Relaxed structures: Zr2OsCu

A uniaxial stress strained Zr2OsCu along [110]. Positive strain is tensile. The atoms and the rest of the lattice relaxed, so that the only stress is the imposed one.

Zr2OsCu (P4/mmm), -1.6% uniaxial strain along [110], relaxed in PBE (VASP):
{"group": "Cmmm", "cell": {"a": 4.537, "b": 4.633, "c": 6.687}, "sites": [["Cu", "2a", 0, 0, 0], ["Os", "2d", 0, 0, 0.5], ["Zr", "4l", 0, 0.5, 0.2518]]}

Zr2OsCu (P4/mmm), -0.8% uniaxial strain along [110], relaxed in PBE (VASP):
{"group": "Cmmm", "cell": {"a": 4.574, "b": 4.622, "c": 6.662}, "sites": [["Cu", "2a", 0, 0, 0], ["Os", "2d", 0, 0, 0.5], ["Zr", "4l", 0, 0.5, 0.2516]]}

Zr2OsCu (P4/mmm), +0.8% uniaxial strain along [110], relaxed in PBE (VASP):
{"group": "Cmmm", "cell": {"a": 4.6, "b": 4.648, "c": 6.618}, "sites": [["Cu", "2a", 0, 0, 0], ["Os", "2d", 0, 0, 0.5], ["Zr", "4l", 0, 0.5, 0.2512]]}

Zr2OsCu (P4/mmm), +1.6% uniaxial strain along [110], relaxed in PBE (VASP):
{"group": "Cmmm", "cell": {"a": 4.59, "b": 4.685, "c": 6.597}, "sites": [["Cu", "2a", 0, 0, 0], ["Os", "2d", 0, 0, 0.5], ["Zr", "4l", 0, 0.5, 0.2511]]}

Zr2OsCu (P4/mmm), +1.6% uniaxial strain along [110], other dimensions held, relaxed in PBE (VASP):
{"group": "Cmmm", "cell": {"a": 4.611, "b": 4.685, "c": 6.639}, "sites": [["Cu", "2a", 0, 0, 0], ["Os", "2d", 0, 0, 0.5], ["Zr", "4l", 0, 0.5, 0.2517]]}
